Relaxed structures: ScAgH4Cr2O10

In ScAgH4Cr2O10, one Cr atom in 6 was replaced by V, Nb or Mo. All runs used one cell of 54 atoms, in which the atoms and the lattice relaxed.

V substituting for Cr in ScAgH4Cr2O10 (P-1), 1 in 6, spin-polarized, relaxed in r2SCAN:
54
Lattice="2.8229 -2.344 -6.6944 -5.4982 2.929 -6.6616 8.4164 5.3707 -0.0606" pbc="T T T"
O -0.021 2.084 -13.055
Cr 2.813 4.138 -12.159
H 0.162 2.011 -11.313
O 4.012 4.834 -11.223
H -2.669 1.801 -10.485
O 0.192 2.374 -10.406
H 2.869 1.879 -10.227
Sc 5.682 4.506 -10.067
O -2.583 1.21 -9.692
H 0.218 1.67 -9.728
O 2.938 1.16 -9.572
O 7.418 4.094 -9.003
O 1.849 4.301 -8.887
H -2.623 1.689 -8.85
H 2.98 1.484 -8.626
O 1.713 -1.297 -8.276
O -1.04 4.065 -8.312
O 4.519 4.292 -8.34
O 5.813 1.053 -8.179
O 0.222 0.96 -8.121
O 3.051 6.563 -8.017
Cr 0.161 -0.642 -7.927
Cr 3.009 4.915 -7.896
O 3.104 1.593 -7.076
O -2.466 1.536 -6.944
Ag 2.823 -2.315 -6.692
Ag 0.122 2.937 -6.694
Ag 5.51 2.929 -6.699
O 8.185 4.389 -6.481
O 2.676 4.485 -6.399
V 2.738 1.098 -5.553
Cr 5.554 6.551 -5.503
O 2.687 -0.625 -5.423
O 5.481 4.946 -5.323
O -0.026 4.882 -5.231
O 3.998 7.217 -5.157
O 1.164 1.739 -5.066
O 6.803 1.847 -5.082
H 2.738 4.395 -4.656
H 8.365 4.37 -4.712
O 3.934 1.743 -4.496
O -1.721 1.808 -4.414
O 2.761 4.776 -3.758
O 8.342 4.773 -3.824
H 5.558 4.302 -3.632
Sc 0.087 1.479 -3.388
Sc 5.574 1.524 -3.399
H 2.873 4.086 -3.069
H 8.383 4.11 -3.112
O 5.655 3.594 -2.968
O 1.731 1.104 -2.157
H 5.648 3.938 -2.051
Cr 2.947 1.795 -1.242
O 5.796 3.869 -0.343

V substituting for Cr in ScAgH4Cr2O10 (P-1), 1 in 6, spin-polarized, relaxed in PBEsol:
54
Lattice="2.839 -2.4338 -6.6022 -5.485 2.8352 -6.4788 8.477 5.4562 -0.0124" pbc="T T T"
O 0.021 1.88 -12.712
Cr 2.867 4.04 -11.912
H 0.178 1.933 -11.066
O 4.059 4.712 -10.957
H -2.657 1.645 -10.311
H 2.911 1.743 -10.133
O 0.254 2.298 -10.141
Sc 5.746 4.432 -9.806
O -2.596 1.029 -9.502
O 2.976 1.029 -9.443
H 0.256 1.59 -9.437
O 7.488 4.08 -8.74
O 1.907 4.25 -8.651
H -2.594 1.483 -8.623
H 3.034 1.374 -8.477
O 1.741 -1.375 -8.132
O 4.583 4.225 -8.076
O 5.867 0.963 -7.997
O -0.969 3.972 -8.044
O 0.233 0.876 -7.937
O 3.1 6.506 -7.762
Cr 0.192 -0.737 -7.746
Cr 3.061 4.854 -7.649
O 3.153 1.536 -6.999
O -2.496 1.464 -6.856
Ag 2.835 -2.406 -6.592
Ag 5.577 2.892 -6.564
Ag 0.149 2.871 -6.523
O 8.314 4.373 -6.238
O 2.703 4.419 -6.15
V 2.768 1.056 -5.472
Cr 5.615 6.558 -5.352
O 2.73 -0.663 -5.332
O 5.57 4.944 -5.175
O 0.008 4.863 -5.098
O 1.173 1.701 -5.012
O 6.825 1.833 -5.033
O 4.059 7.201 -4.972
H 8.434 4.443 -4.569
H 2.791 4.445 -4.512
O 3.957 1.703 -4.413
O -1.702 1.738 -4.341
O 8.428 4.849 -3.661
H 5.621 4.279 -3.622
O 2.828 4.815 -3.586
Sc 0.104 1.455 -3.316
Sc 5.611 1.523 -3.334
O 5.67 3.572 -2.921
H 2.933 4.107 -2.885
H 8.472 4.189 -2.919
O 1.775 1.121 -2.106
H 5.716 3.93 -1.989
Cr 2.983 1.786 -1.171
O 5.841 3.973 -0.367

Nb substituting for Cr in ScAgH4Cr2O10 (P-1), 1 in 6, spin-polarized, relaxed in r2SCAN:
54
Lattice="2.8442 -2.3935 -6.7079 -5.5306 2.9359 -6.6541 8.4641 5.4197 -0.0435" pbc="T T T"
O -0.056 2.097 -13.089
Cr 2.835 4.149 -12.146
H 0.167 2.042 -11.325
O 4.033 4.808 -11.183
H -2.674 1.706 -10.494
O 0.179 2.392 -10.414
H 2.898 1.83 -10.316
Sc 5.711 4.489 -10.033
H 0.244 1.672 -9.755
O -2.576 1.141 -9.682
O 2.906 1.133 -9.633
O 7.441 4.069 -8.952
H -2.622 1.638 -8.85
O 1.867 4.294 -8.836
H 3.022 1.488 -8.685
O 1.712 -1.363 -8.266
O -1.057 4.072 -8.303
O 4.547 4.311 -8.308
O 5.904 1.031 -8.218
O 0.228 0.896 -8.145
O 3.057 6.561 -7.98
Cr 0.156 -0.7 -7.925
Cr 3.033 4.913 -7.856
O 3.2 1.656 -7.226
O -2.476 1.549 -6.907
Ag 0.016 2.925 -6.7
Ag 5.555 2.914 -6.705
Ag 2.907 8.315 -6.686
O 8.247 4.422 -6.448
O 2.715 4.48 -6.354
Nb 2.75 1.102 -5.593
Cr 5.563 6.572 -5.462
O 2.712 -0.757 -5.435
O 5.514 4.964 -5.31
O -0.042 4.939 -5.247
O 1.047 1.772 -5.082
O 6.861 1.855 -5.068
O 3.994 7.212 -5.125
H 8.406 4.429 -4.68
H 2.772 4.461 -4.642
O 4.02 1.826 -4.453
O -1.796 1.779 -4.356
O 8.439 4.828 -3.79
O 2.764 4.818 -3.731
H 5.61 4.309 -3.603
Sc 0.034 1.501 -3.36
Sc 5.648 1.542 -3.367
H 2.908 4.119 -3.056
H 8.417 4.156 -3.086
O 5.777 3.616 -2.937
O 1.755 1.163 -2.211
H 5.729 3.965 -2.022
Cr 2.966 1.826 -1.268
O 5.844 3.96 -0.314

Nb substituting for Cr in ScAgH4Cr2O10 (P-1), 1 in 6, spin-polarized, relaxed in PBEsol:
54
Lattice="2.8675 -2.497 -6.6153 -5.5169 2.8426 -6.4587 8.5244 5.5084 0.0053" pbc="T T T"
Ag 5.846 5.812 -13.043
O 0.008 1.874 -12.725
Cr 2.896 4.061 -11.888
H 0.193 1.965 -11.069
O 4.092 4.697 -10.911
H -2.638 1.535 -10.297
H 2.927 1.682 -10.228
O 0.255 2.316 -10.137
Sc 5.778 4.404 -9.759
O -2.569 0.945 -9.468
O 2.954 0.986 -9.516
H 0.283 1.585 -9.458
O 7.514 4.026 -8.68
H -2.572 1.415 -8.599
O 1.936 4.264 -8.598
H 3.071 1.364 -8.549
O 1.754 -1.474 -8.108
O 0.251 0.777 -7.986
O 5.956 0.927 -8.027
O -0.987 3.987 -8.036
O 4.614 4.247 -8.031
Cr 0.196 -0.822 -7.745
O 3.114 6.515 -7.694
Cr 3.09 4.859 -7.594
O 3.233 1.577 -7.151
O -2.493 1.48 -6.806
Ag 5.604 2.856 -6.567
Ag 0.056 2.858 -6.53
O 8.385 4.411 -6.2
O 2.735 4.397 -6.101
Nb 2.777 1.041 -5.512
O 2.768 -0.816 -5.347
Cr 5.623 6.587 -5.3
O 5.588 4.972 -5.152
O -0.005 4.948 -5.101
O 1.06 1.708 -5.019
O 6.89 1.849 -5.02
O 4.054 7.212 -4.932
H 2.811 4.502 -4.483
H 8.495 4.496 -4.527
O 4.047 1.77 -4.384
O -1.779 1.7 -4.261
H 5.668 4.29 -3.593
O 2.833 4.86 -3.55
O 8.529 4.9 -3.618
Sc 0.057 1.471 -3.279
Sc 5.688 1.541 -3.308
O 5.775 3.592 -2.89
H 2.961 4.146 -2.857
H 8.524 4.23 -2.885
O 1.796 1.176 -2.147
H 5.785 3.96 -1.959
Cr 3.004 1.817 -1.192
O 5.888 4.083 -0.343

Nb substituting for Cr in ScAgH4Cr2O10 (P-1), 1 in 6, spin-polarized, relaxed in HSE06:
54
Lattice="2.8897 -2.5261 -6.7303 -5.4754 2.8912 -6.5414 8.596 5.7308 -0.049" pbc="T T T"
Ag 5.994 6.079 -13.297
O 0.178 2.005 -13.014
Cr 3 4.228 -12.055
O 3.009 2.653 -11.826
H 0.362 2.076 -11.19
O 4.222 4.918 -11.165
H -2.57 1.55 -10.452
H 3.044 1.719 -10.305
O 0.394 2.42 -10.281
Sc 5.887 4.636 -9.974
O -2.522 0.983 -9.638
O 3.07 1.006 -9.643
H 0.371 1.686 -9.638
O 7.632 4.231 -8.897
H -2.585 1.476 -8.81
H 3.122 1.363 -8.697
O 2.023 4.497 -8.703
O 1.788 -1.507 -8.271
O 4.692 4.512 -8.266
O 0.297 0.722 -8.163
O -0.927 4.106 -8.222
Cr 0.232 -0.847 -7.914
O 3.2 6.743 -7.859
Cr 3.202 5.11 -7.764
O 3.21 1.62 -7.226
O 8.721 1.649 -7.046
O -2.506 1.483 -6.822
Ag 5.536 2.849 -6.744
Ag 0.144 2.95 -6.604
O 8.505 4.622 -6.447
O 2.94 4.66 -6.278
Nb 2.827 1.039 -5.597
O 2.82 -0.817 -5.48
Cr 5.73 6.882 -5.373
O 5.696 5.309 -5.166
O 6.978 1.951 -5.054
O 1.145 1.705 -5.037
O 4.161 7.514 -5.018
H 8.575 4.714 -4.627
H 2.893 4.757 -4.565
O 4.131 1.761 -4.513
O -1.727 1.807 -4.333
O 8.577 5.124 -3.746
H 5.717 4.438 -3.627
O 2.889 5.087 -3.647
Sc 5.746 1.634 -3.378
Sc 0.093 1.496 -3.328
O 5.765 3.721 -2.967
H 2.989 4.352 -3.006
H 8.559 4.461 -3.034
O 1.818 1.16 -2.16
H 5.759 4.071 -2.055
O 3.068 3.434 -1.573
Cr 3.037 1.865 -1.281

Mo substituting for Cr in ScAgH4Cr2O10 (P-1), 1 in 6, relaxed in r2SCAN:
54
Lattice="2.8305 -2.4567 -6.705 -5.5962 2.9553 -6.6756 8.452 5.4071 0.0391" pbc="T T T"
O -0.197 1.987 -13.1
Cr 2.787 4.118 -12.133
H -0.032 2.029 -11.363
O 3.99 4.726 -11.153
O -0.006 2.386 -10.452
H 2.818 1.794 -10.4
H -2.787 1.737 -10.299
Sc 5.673 4.406 -9.98
Sc 0.082 4.454 -9.992
H 0.073 1.675 -9.783
O 2.843 1.112 -9.699
O -2.709 1.06 -9.592
H 2.914 1.487 -8.79
O 1.735 4.1 -8.795
O 7.335 4.065 -8.773
H -2.688 1.442 -8.69
O 1.618 -1.291 -8.325
O -1.176 4.125 -8.334
O 4.453 4.088 -8.303
O 0.132 0.955 -8.161
O 5.842 0.997 -8.114
O 2.996 6.336 -8.001
Cr 0.104 -0.643 -7.909
Cr 2.954 4.723 -7.842
O 3.063 1.46 -7.156
O -2.57 1.517 -6.964
Ag -0.066 2.943 -6.709
Ag 5.709 2.966 -6.675
Ag 2.824 8.303 -6.639
O 2.665 4.319 -6.315
O 8.282 4.481 -6.319
Mo 2.727 1.144 -5.497
Cr 5.542 6.528 -5.408
O -0.107 4.963 -5.294
O 2.702 -0.582 -5.234
O 5.514 4.914 -5.244
O 1.094 1.814 -5.053
O 6.886 1.816 -5.006
O 4.029 7.156 -4.98
H 2.796 4.448 -4.628
H 8.406 4.446 -4.572
O -1.741 1.767 -4.456
O 4.031 1.875 -4.507
O 2.778 4.802 -3.712
O 8.42 4.814 -3.665
H 5.641 4.253 -3.571
Sc -0.036 1.498 -3.315
H 2.89 4.106 -3.033
H 8.485 4.113 -2.987
O 5.757 3.566 -2.884
O 1.725 1.231 -2.234
H 5.752 3.939 -1.977
Cr 2.919 1.844 -1.241
O 5.875 4.027 -0.269

Mo substituting for Cr in ScAgH4Cr2O10 (P-1), 1 in 6, relaxed in PBEsol:
54
Lattice="2.8759 -2.7496 -6.6087 -5.5489 2.7985 -6.3353 8.5149 5.6452 0.1568" pbc="T T T"
Ag 5.82 5.679 -12.764
O -0.062 1.523 -12.538
Cr 2.897 3.928 -11.706
H 0.06 1.852 -10.944
O 4.105 4.55 -10.742
H 2.908 1.431 -10.177
H -2.706 1.37 -10.025
O 0.109 2.218 -10.011
Sc 0.193 4.269 -9.552
Sc 5.793 4.257 -9.58
O 2.933 0.724 -9.468
O -2.65 0.658 -9.316
H 0.158 1.483 -9.333
H 3 1.117 -8.538
H -2.616 1.04 -8.39
O 1.875 3.961 -8.391
O 7.49 3.976 -8.407
O 1.726 -1.615 -8.04
O 0.209 0.618 -7.91
O -1.055 3.947 -7.887
O 4.609 3.975 -7.872
Cr 0.183 -0.978 -7.647
O 3.095 6.192 -7.575
Cr 3.075 4.583 -7.422
O 3.112 1.384 -7.027
O -2.525 1.36 -6.793
Ag -0.005 2.782 -6.434
Ag 5.804 2.99 -6.337
O 2.752 4.169 -5.895
O 8.377 4.398 -5.938
Mo 2.766 1.104 -5.359
O 2.769 -0.615 -5.084
Cr 5.616 6.651 -5.111
O 1.098 1.725 -4.915
O 6.928 1.778 -4.926
O 5.577 5.039 -4.922
O -0.03 5.071 -4.936
O 4.085 7.294 -4.7
O 4.079 1.83 -4.384
O -1.727 1.643 -4.281
H 2.836 4.581 -4.334
H 8.471 4.623 -4.315
H 5.702 4.229 -3.468
O 2.858 4.963 -3.405
O 8.503 4.992 -3.384
Sc -0.004 1.421 -3.158
O 5.818 3.516 -2.776
H 2.927 4.245 -2.707
H 8.557 4.268 -2.699
O 1.771 1.176 -2.103
H 5.834 3.896 -1.844
O 3.033 3.406 -1.319
Cr 2.968 1.805 -1.127
O 5.905 4.253 -0.292

Mo substituting for Cr in ScAgH4Cr2O10 (P-1), 1 in 6, relaxed in HSE06:
54
Lattice="2.8797 -2.8375 -6.7316 -5.5421 2.8713 -6.4397 8.5618 5.8834 0.1561" pbc="T T T"
O 0.035 1.634 -12.844
Cr 2.951 4.074 -11.866
O 2.917 2.502 -11.635
H 0.137 1.977 -11.108
O 4.198 4.736 -10.999
H 2.959 1.441 -10.258
O 0.16 2.321 -10.194
H -2.704 1.348 -10.142
Sc 5.833 4.431 -9.754
Sc 0.233 4.405 -9.715
O 2.966 0.716 -9.603
H 0.175 1.58 -9.556
O -2.677 0.627 -9.475
H 2.999 1.079 -8.686
H -2.674 0.989 -8.568
O 1.874 4.085 -8.496
O 7.511 4.158 -8.537
O 1.689 -1.647 -8.269
O 0.177 0.551 -8.135
O -1.061 4.07 -8.087
O 4.611 4.135 -8.084
Cr 0.173 -1.009 -7.839
O 3.105 6.321 -7.834
Cr 3.103 4.753 -7.61
O 3.064 1.372 -7.085
O -2.627 1.329 -6.849
Ag 2.885 -2.685 -6.598
Ag 0.026 2.92 -6.496
Ag 5.859 3.196 -6.397
O 2.86 4.423 -6.075
O 8.49 4.638 -6.136
Mo 2.807 1.108 -5.419
Cr 5.68 6.918 -5.16
O 2.806 -0.591 -5.12
O 1.186 1.777 -4.936
O 7.01 1.864 -4.936
O 5.664 5.341 -4.914
O 4.189 7.569 -4.697
O 4.147 1.855 -4.514
O -1.66 1.715 -4.433
H 2.899 4.847 -4.395
H 8.533 4.896 -4.379
H 5.749 4.348 -3.455
O 2.898 5.195 -3.48
O 8.538 5.25 -3.469
Sc 0.007 1.472 -3.221
O 5.828 3.615 -2.815
H 2.934 4.459 -2.835
H 8.581 4.52 -2.822
O 1.751 1.189 -2.106
H 5.818 3.964 -1.899
O 3.017 3.421 -1.477
Cr 2.975 1.861 -1.211
O 5.839 4.343 -0.231
